Relaxed structures: Zn2Hg2SeTe3

Biaxial strain was applied to Zn2Hg2SeTe3 in the (10-10) plane. Positive strain is tensile. Indices refer to the conventional cell of the ordered crystal (P3m1). The atoms and the rest of the lattice relaxed, so that the only stress is the imposed one.

Zn2Hg2SeTe3 (P3m1), relaxed in WC (GPAW):
{"group": "P3m1", "cell": {"a": 4.366, "c": 14.424}, "sites": [["Hg", "1a", 0, 0, 0.7554], ["Hg", "1c", "2/3", "1/3", 0.001], ["Se", "1a", 0, 0, 0.938], ["Te", "1a", 0, 0, 0.4364], ["Te", "1c", "2/3", "1/3", 0.1959], ["Te", "1c", "2/3", "1/3", 0.6758], ["Zn", "1a", 0, 0, 0.2535], ["Zn", "1c", "2/3", "1/3", 0.494]]}

Zn2Hg2SeTe3 (P3m1), relaxed in SG4 (VASP):
{"group": "P3m1", "cell": {"a": 4.371, "c": 14.41}, "sites": [["Hg", "1a", 0, 0, 0.7558], ["Hg", "1c", "2/3", "1/3", 0.0002], ["Se", "1a", 0, 0, 0.9383], ["Te", "1a", 0, 0, 0.4365], ["Te", "1c", "2/3", "1/3", 0.1955], ["Te", "1c", "2/3", "1/3", 0.6765], ["Zn", "1a", 0, 0, 0.2532], ["Zn", "1c", "2/3", "1/3", 0.4941]]}

Zn2Hg2SeTe3 (P3m1), relaxed in HISS (our DFT code):
{"group": "P3m1", "cell": {"a": 4.388, "c": 14.441}, "sites": [["Hg", "1a", 0, 0, 0.755], ["Hg", "1c", "2/3", "1/3", 0.9993], ["Se", "1a", 0, 0, 0.938], ["Te", "1a", 0, 0, 0.4366], ["Te", "1c", "2/3", "1/3", 0.1938], ["Te", "1c", "2/3", "1/3", 0.6789], ["Zn", "1a", 0, 0, 0.2527], ["Zn", "1c", "2/3", "1/3", 0.4957]]}

Zn2Hg2SeTe3 (P3m1), -0.8% biaxial strain in the (10-10) plane, relaxed in r2SCAN (our DFT code):
{"group": "Cm", "cell": {"a": 7.687, "b": 4.367, "c": 14.436, "beta": 90.03}, "sites": [["Hg", "2a", 0.1656, 0.5, 0.0003], ["Hg", "2a", 0.4989, 0.5, 0.2443], ["Se", "2a", 0.4968, 0.5, 0.0616], ["Te", "2a", 0.1687, 0.5, 0.3231], ["Te", "2a", 0.17, 0.5, 0.8045], ["Te", "2a", 0.4984, 0.5, 0.5634], ["Zn", "2a", 0.0017, 0, 0.7471], ["Zn", "2a", 0.1666, 0.5, 0.5058]]}

Zn2Hg2SeTe3 (P3m1), -0.8% biaxial strain in the (10-10) plane, relaxed in PBEsol (our DFT code):
{"group": "Cm", "cell": {"a": 7.628, "b": 4.333, "c": 14.3, "beta": 90.03}, "sites": [["Hg", "2a", 0.1661, 0.5, 0.0005], ["Hg", "2a", 0.4989, 0.5, 0.2444], ["Se", "2a", 0.4971, 0.5, 0.0613], ["Te", "2a", 0.1687, 0.5, 0.3229], ["Te", "2a", 0.1698, 0.5, 0.8045], ["Te", "2a", 0.4981, 0.5, 0.5632], ["Zn", "2a", 0.0013, 0, 0.7473], ["Zn", "2a", 0.1665, 0.5, 0.506]]}

Zn2Hg2SeTe3 (P3m1), -0.8% biaxial strain in the (10-10) plane, relaxed in HSE06 (our DFT code):
{"group": "Cm", "cell": {"a": 7.704, "b": 4.383, "c": 14.406, "beta": 90.05}, "sites": [["Hg", "2a", 0.0003, 0, 0.2456], ["Hg", "2a", 0.1654, 0.5, 0.0009], ["Se", "2a", 0.4973, 0.5, 0.0615], ["Te", "2a", 0.1692, 0.5, 0.3211], ["Te", "2a", 0.1695, 0.5, 0.8055], ["Te", "2a", 0.4979, 0.5, 0.563], ["Zn", "2a", 0.0012, 0, 0.7475], ["Zn", "2a", 0.166, 0.5, 0.5049]]}

Zn2Hg2SeTe3 (P3m1), -0.8% biaxial strain in the (10-10) plane, relaxed in HISS (our DFT code):
{"group": "Cm", "cell": {"a": 7.651, "b": 4.353, "c": 14.324, "beta": 90.04}, "sites": [["Hg", "2a", 0.1658, 0.5, 0.001], ["Hg", "2a", 0.4999, 0.5, 0.2453], ["Se", "2a", 0.4975, 0.5, 0.0616], ["Te", "2a", 0.169, 0.5, 0.3209], ["Te", "2a", 0.1693, 0.5, 0.8058], ["Te", "2a", 0.498, 0.5, 0.5631], ["Zn", "2a", 0.001, 0, 0.7476], ["Zn", "2a", 0.1662, 0.5, 0.5047]]}

Zn2Hg2SeTe3 (P3m1), -1.6% biaxial strain in the (10-10) plane, relaxed in r2SCAN (our DFT code):
{"group": "Cm", "cell": {"a": 7.747, "b": 4.332, "c": 14.32, "beta": 90.08}, "sites": [["Hg", "2a", 0.1633, 0.5, 0.0007], ["Hg", "2a", 0.4992, 0.5, 0.2446], ["Se", "2a", 0.4927, 0.5, 0.061], ["Te", "2a", 0.1715, 0.5, 0.3228], ["Te", "2a", 0.1737, 0.5, 0.8042], ["Te", "2a", 0.4964, 0.5, 0.5631], ["Zn", "2a", 0.0038, 0, 0.7475], ["Zn", "2a", 0.1661, 0.5, 0.5062]]}

Zn2Hg2SeTe3 (P3m1), -1.6% biaxial strain in the (10-10) plane, relaxed in PBEsol (our DFT code):
{"group": "Cm", "cell": {"a": 7.688, "b": 4.298, "c": 14.185, "beta": 90.09}, "sites": [["Hg", "2a", 0.1634, 0.5, 0.0009], ["Hg", "2a", 0.4991, 0.5, 0.2447], ["Se", "2a", 0.4927, 0.5, 0.0607], ["Te", "2a", 0.1715, 0.5, 0.3226], ["Te", "2a", 0.174, 0.5, 0.8041], ["Te", "2a", 0.4961, 0.5, 0.5629], ["Zn", "2a", 0.0038, 0, 0.7477], ["Zn", "2a", 0.166, 0.5, 0.5064]]}

Zn2Hg2SeTe3 (P3m1), -1.6% biaxial strain in the (10-10) plane, relaxed in HSE06 (our DFT code):
{"group": "Cm", "cell": {"a": 7.76, "b": 4.348, "c": 14.29, "beta": 90.09}, "sites": [["Hg", "2a", 0.0003, 0, 0.2459], ["Hg", "2a", 0.1633, 0.5, 0.0013], ["Se", "2a", 0.4937, 0.5, 0.0611], ["Te", "2a", 0.1717, 0.5, 0.3208], ["Te", "2a", 0.1729, 0.5, 0.8051], ["Te", "2a", 0.496, 0.5, 0.5627], ["Zn", "2a", 0.0032, 0, 0.7479], ["Zn", "2a", 0.1656, 0.5, 0.5053]]}

Zn2Hg2SeTe3 (P3m1), -1.6% biaxial strain in the (10-10) plane, relaxed in HISS (our DFT code):
{"group": "Cm", "cell": {"a": 7.706, "b": 4.318, "c": 14.208, "beta": 90.08}, "sites": [["Hg", "2a", 0.1642, 0.5, 0.0013], ["Hg", "2a", 0.4998, 0.5, 0.2456], ["Se", "2a", 0.4942, 0.5, 0.0611], ["Te", "2a", 0.1713, 0.5, 0.3207], ["Te", "2a", 0.1725, 0.5, 0.8054], ["Te", "2a", 0.4962, 0.5, 0.5627], ["Zn", "2a", 0.0027, 0, 0.748], ["Zn", "2a", 0.1658, 0.5, 0.5051]]}

Zn2Hg2SeTe3 (P3m1), -2.4% biaxial strain in the (10-10) plane, relaxed in r2SCAN (our DFT code):
{"group": "Cm", "cell": {"a": 7.808, "b": 4.297, "c": 14.204, "beta": 90.13}, "sites": [["Hg", "2a", 0.1606, 0.5, 0.0012], ["Hg", "2a", 0.4996, 0.5, 0.2449], ["Se", "2a", 0.4883, 0.5, 0.0605], ["Te", "2a", 0.1744, 0.5, 0.3224], ["Te", "2a", 0.1776, 0.5, 0.8039], ["Te", "2a", 0.4944, 0.5, 0.5627], ["Zn", "2a", 0.0061, 0, 0.7479], ["Zn", "2a", 0.1656, 0.5, 0.5065]]}

Zn2Hg2SeTe3 (P3m1), -2.4% biaxial strain in the (10-10) plane, relaxed in PBEsol (our DFT code):
{"group": "Cm", "cell": {"a": 7.75, "b": 4.263, "c": 14.07, "beta": 90.14}, "sites": [["Hg", "2a", 0.1616, 0.5, 0.0013], ["Hg", "2a", 0.4994, 0.5, 0.245], ["Se", "2a", 0.489, 0.5, 0.0602], ["Te", "2a", 0.1743, 0.5, 0.3223], ["Te", "2a", 0.1778, 0.5, 0.8037], ["Te", "2a", 0.4936, 0.5, 0.5625], ["Zn", "2a", 0.0059, 0, 0.7481], ["Zn", "2a", 0.1651, 0.5, 0.5069]]}

Zn2Hg2SeTe3 (P3m1), -2.4% biaxial strain in the (10-10) plane, relaxed in WC (GPAW):
{"group": "Cm", "cell": {"a": 7.75, "b": 4.261, "c": 14.076, "beta": 90.14}, "sites": [["Hg", "2a", 0.0002, 0, 0.2456], ["Hg", "2a", 0.1597, 0.5, 0.0003], ["Se", "2a", 0.4872, 0.5, 0.0603], ["Te", "2a", 0.1752, 0.5, 0.3231], ["Te", "2a", 0.1787, 0.5, 0.803], ["Te", "2a", 0.4937, 0.5, 0.5626], ["Zn", "2a", 0.0068, 0, 0.7478], ["Zn", "2a", 0.1652, 0.5, 0.5073]]}

Zn2Hg2SeTe3 (P3m1), -2.4% biaxial strain in the (10-10) plane, relaxed in SG4 (VASP):
{"group": "Cm", "cell": {"a": 7.76, "b": 4.266, "c": 14.064, "beta": 90.15}, "sites": [["Hg", "2a", 0.0005, 0, 0.2453], ["Hg", "2a", 0.1599, 0.5, 0.0011], ["Se", "2a", 0.4875, 0.5, 0.06], ["Te", "2a", 0.1755, 0.5, 0.3225], ["Te", "2a", 0.1786, 0.5, 0.8033], ["Te", "2a", 0.4933, 0.5, 0.5624], ["Zn", "2a", 0.0065, 0, 0.7481], ["Zn", "2a", 0.165, 0.5, 0.5073]]}

Zn2Hg2SeTe3 (P3m1), -2.4% biaxial strain in the (10-10) plane, relaxed in HSE06 (our DFT code):
{"group": "Cm", "cell": {"a": 7.819, "b": 4.313, "c": 14.174, "beta": 90.13}, "sites": [["Hg", "2a", 0.0003, 0, 0.2463], ["Hg", "2a", 0.1611, 0.5, 0.0016], ["Se", "2a", 0.4901, 0.5, 0.0606], ["Te", "2a", 0.1742, 0.5, 0.3206], ["Te", "2a", 0.1766, 0.5, 0.8047], ["Te", "2a", 0.4941, 0.5, 0.5623], ["Zn", "2a", 0.0052, 0, 0.7482], ["Zn", "2a", 0.1651, 0.5, 0.5057]]}

Zn2Hg2SeTe3 (P3m1), -2.4% biaxial strain in the (10-10) plane, relaxed in HISS (our DFT code):
{"group": "Cm", "cell": {"a": 7.763, "b": 4.283, "c": 14.093, "beta": 90.13}, "sites": [["Hg", "2a", 0.1626, 0.5, 0.0017], ["Hg", "2a", 0.4993, 0.5, 0.246], ["Se", "2a", 0.491, 0.5, 0.0607], ["Te", "2a", 0.1735, 0.5, 0.3204], ["Te", "2a", 0.1758, 0.5, 0.805], ["Te", "2a", 0.4944, 0.5, 0.5624], ["Zn", "2a", 0.0043, 0, 0.7484], ["Zn", "2a", 0.1656, 0.5, 0.5055]]}

Zn2Hg2SeTe3 (P3m1), -2.4% biaxial strain in the (10-10) plane, relaxed in LDA (CP2K):
{"group": "Cm", "cell": {"a": 7.696, "b": 4.232, "c": 13.984, "beta": 90.15}, "sites": [["Hg", "2a", 0.1606, 0.5, 0.0016], ["Hg", "2a", 0.4995, 0.5, 0.2444], ["Se", "2a", 0.488, 0.5, 0.0599], ["Te", "2a", 0.1746, 0.5, 0.3226], ["Te", "2a", 0.1781, 0.5, 0.8037], ["Te", "2a", 0.4941, 0.5, 0.5626], ["Zn", "2a", 0.0061, 0, 0.7481], ["Zn", "2a", 0.1657, 0.5, 0.507]]}

Zn2Hg2SeTe3 (P3m1), -2.4% biaxial strain in the (10-10) plane, other dimensions held, relaxed in r2SCAN (our DFT code):
{"group": "Cm", "cell": {"a": 7.625, "b": 4.297, "c": 14.204, "beta": 90.0}, "sites": [["Hg", "2a", 0.0002, 0, 0.2441], ["Hg", "2a", 0.1631, 0.5, 0.0001], ["Se", "2a", 0.4933, 0.5, 0.0609], ["Te", "2a", 0.1711, 0.5, 0.3235], ["Te", "2a", 0.1727, 0.5, 0.8041], ["Te", "2a", 0.4969, 0.5, 0.5634], ["Zn", "2a", 0.0033, 0, 0.7475], ["Zn", "2a", 0.1662, 0.5, 0.5065]]}

Zn2Hg2SeTe3 (P3m1), -2.4% biaxial strain in the (10-10) plane, other dimensions held, relaxed in PBEsol (our DFT code):
{"group": "Cm", "cell": {"a": 7.565, "b": 4.263, "c": 14.07, "beta": 90.0}, "sites": [["Hg", "2a", 0, 0, 0.2441], ["Hg", "2a", 0.1632, 0.5, 0.0003], ["Se", "2a", 0.4932, 0.5, 0.0605], ["Te", "2a", 0.171, 0.5, 0.3234], ["Te", "2a", 0.1733, 0.5, 0.8039], ["Te", "2a", 0.4963, 0.5, 0.5632], ["Zn", "2a", 0.0038, 0, 0.7477], ["Zn", "2a", 0.1658, 0.5, 0.5069]]}

Zn2Hg2SeTe3 (P3m1), -2.4% biaxial strain in the (10-10) plane, other dimensions held, relaxed in HSE06 (our DFT code):
{"group": "Cm", "cell": {"a": 7.653, "b": 4.313, "c": 14.174, "beta": 90.0}, "sites": [["Hg", "2a", 0.0006, 0, 0.2452], ["Hg", "2a", 0.1638, 0.5, 0.001], ["Se", "2a", 0.4942, 0.5, 0.0608], ["Te", "2a", 0.1711, 0.5, 0.3215], ["Te", "2a", 0.1722, 0.5, 0.8049], ["Te", "2a", 0.4963, 0.5, 0.5629], ["Zn", "2a", 0.0028, 0, 0.7479], ["Zn", "2a", 0.1657, 0.5, 0.5057]]}

Zn2Hg2SeTe3 (P3m1), -2.4% biaxial strain in the (10-10) plane, other dimensions held, relaxed in HISS (our DFT code):
{"group": "Cm", "cell": {"a": 7.601, "b": 4.283, "c": 14.093, "beta": 90.0}, "sites": [["Hg", "2a", 0.0001, 0, 0.245], ["Hg", "2a", 0.1647, 0.5, 0.001], ["Se", "2a", 0.4949, 0.5, 0.0609], ["Te", "2a", 0.1707, 0.5, 0.3214], ["Te", "2a", 0.1716, 0.5, 0.8052], ["Te", "2a", 0.4965, 0.5, 0.5629], ["Zn", "2a", 0.0022, 0, 0.748], ["Zn", "2a", 0.1659, 0.5, 0.5056]]}
